Crystal record: Ba2ZrVO6 (I4/mmm)

The starting structure is that of Sr2ZrMnO6 (Fm-3m), with Mn replaced by V, and Sr replaced by Ba.

Method
VASP relaxed the atoms and the lattice in PBE+U, with PBE PAW potentials (O, V_pv, Zr_sv, Ba_sv_GW), a 520 eV cutoff, Gaussian smearing of 0.05 eV, U = 3.25 eV on V d and 5×5×5 k-points along the computed cell's own vectors. r2SCAN was run once at that geometry, with no U, from the same starting spins. The spins are collinear and spin–orbit coupling is left out, so no moment has an orbital part. An atom's moment is the part within a sphere round it, so the atoms' moments needn't add up to the cell's. In a test, such moments on V to Ni lay typically 0.2 to 0.4 μB from measured ordered moments. In a test, a search of spin orders like the one below ended with antiparallel spins for three in four known antiferromagnets, and with parallel ones for seven in eight ferromagnets.

Computing times, on virtual CPUs of a shared Intel Xeon server
Method | k-points | Work | Runs | Total CPU time
PBE+U (VASP) | 5×5×5 | 1 cell of 10 atoms, relaxed | 18 | 5.8 h
r2SCAN (VASP) | 5×5×5 | 1 cell of 10 atoms, fixed geometry | 1 | 46 min
A total includes any relaxation, mostly from another method's geometry, and further runs for band edges, spin states, other properties or references, whose cells and meshes can differ.

The PBE+U formation energy is against the pure elements, each relaxed by the same method but with no U on V. It includes the fitted corrections of Wang et al. (2021) that the Materials Project uses: −0.687 eV for each O and −1.700 eV for each V. In a test on known compounds, such values lay typically 0.05 eV per atom from measured enthalpies, and over 0.18 in one case of ten. It doesn't show whether the crystal is stable against other compounds.

Results
Property | Method and value
Net spin moment of the 10-atom cell | PBE+U gives 1.00 μB, r2SCAN gives 1.00 μB
Formation energy | PBE+U gives −3.312 eV/atom
Volume | PBE+U gives 13.89 Å³ per atom

In PBE+U the state given has parallel spins, and a gap at the computed k-points. Its spins started with sizes of 3 μB on V. The crystal was first relaxed from a start with parallel spins, and two other patterns of signs were then tried at that geometry. The first state was taken further. The nearest other had antiparallel spins that cancel, and lay 72 meV per atom of V above it. An order that wasn't tried may lie lower. While the symmetry was kept, the lowest of these states had partly filled d levels and no gap. So it was relaxed again with no symmetry, which lets the d orbitals fill otherwise. That lowered it by 43 meV per atom, and gave the structure and values here. The orders weren't compared again. Any distortions of under 0.02 Å were then averaged out. The crystal started in the space group Fm-3m and ended in I4/mmm. That change may belong to this one state at 0 K, and need not be seen in a sample.

Structure
The crystal is tetragonal (I4/mmm). Its 10-atom cell in fractional coordinates:
a, b, c = 5.855, 5.793, 5.793 Å; α, β, γ = 60.71°, 59.65°, 59.65°
O 0.7499 0.2476 0.7542
O 0.7499 0.7553 0.2466
O 0.2317 0.7658 0.7647
O 0.2423 0.7553 0.2466
O 0.2423 0.2476 0.7542
O 0.7604 0.2371 0.236
V 0.9961 0.0015 0.0004
Zr 0.4961 0.5015 0.5004
Ba 0.7461 0.7515 0.7504
Ba 0.2461 0.2515 0.2504

Spin moments in μB, in the same order of atoms:
PBE+U: 0.00 0.00 −0.03 0.00 0.00 −0.03 0.99 0.01 0.00 0.00
r2SCAN: 0.01 0.01 −0.04 0.01 0.01 −0.04 0.97 0.01 0.00 0.00